Crystal record: SrRuZnP (P4/nmm)

The starting structure is a calculated one from the Alexandria database (agm005215418).

How was it computed?
r2SCAN: meta-GGA DFT (our DFT code), gave the structure
HSE06: hybrid DFT (our DFT code), at the r2SCAN geometry
PBEsol: plane-wave DFT (our DFT code), relaxed for itself
HSEsol+SOC: hybrid DFT (our DFT code), at the r2SCAN geometry

Computing times, on virtual CPUs of a shared Intel Xeon server
Method | k-points | One run
r2SCAN (our DFT code) | 10×10×4 | 2.2 min on 1 CPU
r2SCAN (VASP) | 10×10×4 | not given
PBEsol (our DFT code) | 10×10×4 | 86 s on 1 CPU
r2SCAN+D3(BJ)-ATM (our DFT code) | 10×10×4 | 70 s on 1 CPU
HSE06 (our DFT code) | 10×10×4 | 1.8 min on 8 CPUs
HSEsol+SOC (our DFT code) | 10×10×4 | 6.7 min on 16 CPUs
One run is the wall time to compute the 8-atom cell from scratch, at fixed geometry with those k-points, plus any analysis of its bands, orbitals and charges, which differs between methods.

The formation energy's elemental references include orthorhombic P. HSE06 tends to make a metal's bands too wide and its moments too large, so a GGA is often nearer to measurement. HSEsol+SOC tends to make a metal's bands too wide and its moments too large, so a GGA is often nearer to measurement. HSEsol is HSE06's screened hybrid on PBEsol in place of PBE. The density of states is a broadened average over interpolated bands, and can be 20% or more from the value at the Fermi level itself.

What does the calculation predict?
Property | Method and value
Formation energy (eV/atom) | r2SCAN gives −0.677, PBEsol gives −0.612
Volume per atom (Å³) | r2SCAN gives 22.08, PBEsol gives 21.44
Bulk modulus (GPa) | PBEsol gives 59
Density of states at E_F (states/eV per atom) | r2SCAN gives 0.41, HSE06 gives 0.33, PBEsol gives 0.46, HSEsol+SOC gives 0.34
Highest phonon at Γ (cm⁻¹) | PBEsol gives 379

It has no band gap in r2SCAN. It has none in HSE06 or HSEsol+SOC either.

What is known of its stability?
At 0 K, PBEsol finds no imaginary vibration at the zone centre.

Where are the atoms?
{"space_group": "P4/nmm (No. 129, origin choice 1)", "abc_angstrom": [3.969, 3.969, 11.215], "angles": [90, 90, 90], "sites": [["P", "2c", 0, 0.5, 0.1066], ["Zn", "2b", 0, 0, 0.5], ["Sr", "2c", 0.5, 0, 0.2465], ["Ru", "2a", 0, 0, 0]]}